Relaxed structures: RbLaTl2I6

In RbLaTl2I6, one Tl atom in 6 (site 1 of 2) was replaced by Cd, In or Pb. All runs used one cell of 30 atoms, in which the atoms and the lattice relaxed.

RbLaTl2I6 (R3), relaxed in r2SCAN:
{"group": "R3", "cell": {"a": 8.792, "c": 22.826}, "sites": [["I", "9b", 0.0459, 0.3463, 0.103], ["I", "9b", 0.0603, 0.6847, 0.2664], ["La", "3a", 0, 0, 0.5111], ["Rb", "3a", 0, 0, 0.9983], ["Tl", "3a", 0, 0, 0.1956], ["Tl", "3a", 0, 0, 0.7095]]}

RbLaTl2I6 (R3), relaxed in PBEsol:
{"group": "R3", "cell": {"a": 8.627, "c": 22.314}, "sites": [["I", "9b", 0.0111, 0.3775, 0.2307], ["I", "9b", 0.0307, 0.7345, 0.3983], ["La", "3a", 0, 0, 0.4887], ["Rb", "3a", 0, 0, 0.0052], ["Tl", "3a", 0, 0, 0.29], ["Tl", "3a", 0, 0, 0.8064]]}

Cd substituting for Tl (site 1 of 2) in RbLaTl2I6 (R3), 1 in 6, spin-polarized, relaxed in r2SCAN:
30
Lattice="4.3271 7.4947 0 8.6542 0 0 0 0 -23.1351" pbc="T T T"
I 10.03 2.93 -21.633
I 6.177 4.839 -21.633
I 9.756 7.221 -21.633
Tl 4.327 2.498 -19.93
La 8.654 4.996 -19.611
I 7.195 2.78 -17.867
I 11.303 4.841 -17.867
I 7.465 7.369 -17.867
Tl 0 0 -16.243
Rb 4.327 2.498 -15.531
I 9.879 2.159 -13.742
I 5.584 5.354 -13.742
I 10.499 7.476 -13.742
Tl 8.654 4.996 -12.172
La 0 0 -11.724
I 7.589 2.446 -10
I 11.396 5.35 -10
I 6.978 7.194 -10
Tl 4.327 2.498 -8.68
Rb 8.654 4.996 -7.451
I 5.932 0.529 -6.168
I 1.819 2.093 -6.168
I 5.23 4.873 -6.168
Cd 0 0 -4.511
La 4.327 2.498 -4.195
I 2.769 0.256 -2.553
I 7.048 2.27 -2.553
I 3.164 4.968 -2.553
Tl 8.654 4.996 -1.004
Rb 0 0 -0.104

Cd substituting for Tl (site 1 of 2) in RbLaTl2I6 (R3), 1 in 6, spin-polarized, relaxed in PBEsol:
30
Lattice="4.2507 7.3625 0 8.5014 0 0 0 0 -22.5783" pbc="T T T"
Rb 0 0 -22.576
I 9.943 2.954 -21.179
I 6.088 4.637 -21.179
I 9.473 7.134 -21.179
Tl 4.251 2.454 -19.409
La 8.501 4.908 -19.155
I 7.056 2.728 -17.431
I 11.113 4.746 -17.431
I 7.336 7.25 -17.431
Tl 0 0 -15.874
Rb 4.251 2.454 -15.065
I 9.59 2.171 -13.462
I 5.586 5.334 -13.462
I 10.328 7.22 -13.462
Tl 8.501 4.908 -11.806
La 0 0 -11.441
I 7.443 2.403 -9.733
I 11.201 5.244 -9.733
I 6.861 7.078 -9.733
Tl 4.251 2.454 -8.431
Rb 8.501 4.908 -7.2
I 5.885 0.555 -6.045
I 1.789 1.988 -6.045
I 5.078 4.819 -6.045
Cd 0 0 -4.359
La 4.251 2.454 -4.1
I 2.667 0.236 -2.507
I 6.964 2.192 -2.507
I 3.121 4.935 -2.507
Tl 8.501 4.908 -1.025

Cd substituting for Tl (site 1 of 2) in RbLaTl2I6 (R3), 1 in 6, spin-polarized, relaxed in HSE06:
30
Lattice="4.3562 7.5452 0 8.7124 0 0 0 0 -23.352" pbc="T T T"
I 10.038 2.954 -21.798
I 6.252 4.92 -21.798
I 9.847 7.216 -21.798
Tl 4.356 2.515 -20.17
La 8.712 5.03 -19.764
I 7.216 2.822 -18.055
I 11.373 4.839 -18.055
I 7.548 7.43 -18.055
Tl 0 0 -16.399
Rb 4.356 2.515 -15.642
I 9.932 2.14 -13.864
I 5.6 5.419 -13.864
I 10.605 7.531 -13.864
Tl 8.712 5.03 -12.32
La 0 0 -11.835
I 7.638 2.452 -10.138
I 11.482 5.388 -10.138
I 7.017 7.25 -10.138
Tl 4.356 2.515 -8.743
Rb 8.712 5.03 -7.551
I 5.915 0.538 -6.195
I 1.864 2.154 -6.195
I 5.29 4.853 -6.195
Cd 0 0 -4.599
La 4.356 2.515 -4.202
I 2.79 0.281 -2.583
I 7.074 2.276 -2.583
I 3.204 4.988 -2.583
Tl 8.712 5.03 -0.983
Rb 0 0 -0.1

In substituting for Tl (site 1 of 2) in RbLaTl2I6 (R3), 1 in 6, relaxed in r2SCAN:
30
Lattice="4.3857 7.5963 0 8.7714 0 0 0 0 -22.8596" pbc="T T T"
I 10.122 2.976 -21.329
I 6.288 4.938 -21.329
I 9.904 7.278 -21.329
Tl 4.386 2.532 -19.712
La 8.771 5.064 -19.309
I 7.228 2.873 -17.601
I 11.441 4.823 -17.601
I 7.646 7.497 -17.601
Tl 0 0 -16.194
Rb 4.386 2.532 -15.218
I 9.906 2.208 -13.688
I 5.731 5.51 -13.688
I 10.678 7.475 -13.688
Tl 8.771 5.064 -12.077
La 0 0 -11.665
I 7.664 2.442 -9.957
I 11.596 5.416 -9.957
I 7.054 7.334 -9.957
Tl 4.386 2.532 -8.604
Rb 8.771 5.064 -7.533
I 5.803 0.479 -6.099
I 1.899 2.331 -6.099
I 5.455 4.786 -6.099
In 0 0 -4.456
La 4.386 2.532 -4.089
I 2.85 0.328 -2.392
I 7.063 2.305 -2.392
I 3.244 4.964 -2.392
Tl 8.771 5.064 -0.967
Rb 0 0 -0.012

In substituting for Tl (site 1 of 2) in RbLaTl2I6 (R3), 1 in 6, relaxed in PBEsol:
30
Lattice="4.3006 7.4489 0 8.6012 0 0 0 0 -22.4474" pbc="T T T"
Rb 0 0 -22.412
I 9.99 2.962 -20.974
I 6.171 4.766 -20.974
I 9.643 7.17 -20.974
Tl 4.301 2.483 -19.319
La 8.601 4.966 -18.962
I 7.089 2.783 -17.295
I 11.248 4.748 -17.295
I 7.467 7.367 -17.295
Tl 0 0 -15.883
Rb 4.301 2.483 -14.907
I 9.647 2.199 -13.468
I 5.682 5.443 -13.468
I 10.474 7.255 -13.468
Tl 8.601 4.966 -11.821
La 0 0 -11.453
I 7.481 2.409 -9.787
I 11.376 5.274 -9.787
I 6.947 7.215 -9.787
Tl 4.301 2.483 -8.412
Rb 8.601 4.966 -7.367
I 5.747 0.503 -6.004
I 1.862 2.22 -6.004
I 5.292 4.726 -6.004
In 0 0 -4.334
La 4.301 2.483 -4.009
I 2.785 0.288 -2.359
I 6.959 2.268 -2.359
I 3.158 4.893 -2.359
Tl 8.601 4.966 -0.937

In substituting for Tl (site 1 of 2) in RbLaTl2I6 (R3), 1 in 6, relaxed in HSE06:
30
Lattice="4.4069 7.6331 0 8.8139 0 0 0 0 -23.1725" pbc="T T T"
I 10.126 2.998 -21.589
I 6.347 4.998 -21.589
I 9.969 7.27 -21.589
Tl 4.407 2.544 -20.02
La 8.814 5.089 -19.557
I 7.258 2.893 -17.88
I 11.493 4.839 -17.88
I 7.691 7.534 -17.88
Tl 0 0 -16.375
Rb 4.407 2.544 -15.434
I 9.971 2.178 -13.845
I 5.714 5.542 -13.845
I 10.756 7.547 -13.845
Tl 8.814 5.089 -12.281
La 0 0 -11.812
I 7.703 2.451 -10.135
I 11.653 5.445 -10.135
I 7.085 7.369 -10.135
Tl 4.407 2.544 -8.676
Rb 8.814 5.089 -7.661
I 5.772 0.479 -6.145
I 1.936 2.395 -6.145
I 5.513 4.759 -6.145
In 0 0 -4.551
La 4.407 2.544 -4.124
I 2.853 0.339 -2.456
I 7.094 2.301 -2.456
I 3.274 4.993 -2.456
Tl 8.814 5.089 -0.943
Rb 0 0 -0.009

Pb substituting for Tl (site 1 of 2) in RbLaTl2I6 (R3), 1 in 6, spin-polarized, relaxed in r2SCAN:
30
Lattice="4.3678 7.5652 0 8.7355 0 0 0 0 -22.7196" pbc="T T T"
Rb 0 0 -22.488
I 10.195 3.073 -21.358
I 6.299 4.765 -21.358
I 9.712 7.293 -21.358
Tl 4.368 2.522 -19.593
La 8.736 5.043 -19.284
I 7.217 2.859 -17.557
I 11.386 4.821 -17.557
I 7.603 7.45 -17.557
Tl 0 0 -16.076
Rb 4.368 2.522 -15.089
I 9.807 2.237 -13.635
I 5.769 5.519 -13.635
I 10.63 7.375 -13.635
Tl 8.736 5.043 -11.944
La 0 0 -11.579
I 7.517 2.389 -9.897
I 11.644 5.316 -9.897
I 7.046 7.426 -9.897
Tl 4.368 2.522 -8.107
Rb 8.736 5.043 -7.687
I 5.996 0.191 -5.902
I 1.535 2.277 -5.902
I 5.572 5.097 -5.902
La 4.368 2.522 -4.326
Pb 0 0 -4.207
I 2.707 0.422 -2.379
I 7.016 2.134 -2.379
I 3.38 5.01 -2.379
Tl 8.736 5.043 -1.15

Pb substituting for Tl (site 1 of 2) in RbLaTl2I6 (R3), 1 in 6, spin-polarized, relaxed in PBEsol:
30
Lattice="4.3031 7.4533 0 8.6063 0 0 0 0 -22.137" pbc="T T T"
Rb 0 0 -21.93
I 10.071 3.04 -20.805
I 6.203 4.665 -20.805
I 9.545 7.202 -20.805
Tl 4.303 2.484 -19.054
La 8.606 4.969 -18.758
I 7.1 2.8 -17.071
I 11.238 4.749 -17.071
I 7.481 7.358 -17.071
Tl 0 0 -15.65
Rb 4.303 2.484 -14.654
I 9.643 2.197 -13.267
I 5.688 5.457 -13.267
I 10.488 7.252 -13.267
Tl 8.606 4.969 -11.616
La 0 0 -11.233
I 7.523 2.426 -9.566
I 11.351 5.302 -9.566
I 6.946 7.179 -9.566
Tl 4.303 2.484 -8.258
Rb 8.606 4.969 -7.148
I 6.023 0.499 -5.95
I 1.724 1.987 -5.95
I 5.162 4.967 -5.95
La 4.303 2.484 -4.18
Pb 0 0 -4.143
I 2.734 0.382 -2.326
I 6.909 2.177 -2.326
I 3.267 4.895 -2.326
Tl 8.606 4.969 -1.066

Pb substituting for Tl (site 1 of 2) in RbLaTl2I6 (R3), 1 in 6, spin-polarized, relaxed in HSE06:
30
Lattice="4.3849 7.5948 0 8.7698 0 0 0 0 -23.1113" pbc="T T T"
Rb 0 0 -22.952
I 10.166 3.061 -21.662
I 6.338 4.855 -21.662
I 9.805 7.274 -21.662
Tl 4.385 2.532 -19.964
La 8.77 5.063 -19.58
I 7.24 2.874 -17.89
I 11.431 4.833 -17.89
I 7.639 7.483 -17.89
Tl 0 0 -16.287
Rb 4.385 2.532 -15.367
I 9.889 2.188 -13.82
I 5.72 5.532 -13.82
I 10.701 7.47 -13.82
Tl 8.77 5.063 -12.204
La 0 0 -11.75
I 7.585 2.415 -10.098
I 11.656 5.361 -10.098
I 7.069 7.414 -10.098
Tl 4.385 2.532 -8.211
Rb 8.77 5.063 -7.801
I 6.001 0.226 -5.994
I 1.58 2.284 -5.994
I 5.573 5.084 -5.994
La 4.385 2.532 -4.395
Pb 0 0 -4.32
I 2.705 0.401 -2.505
I 7.07 2.142 -2.505
I 3.379 5.052 -2.505
Tl 8.77 5.063 -1.076
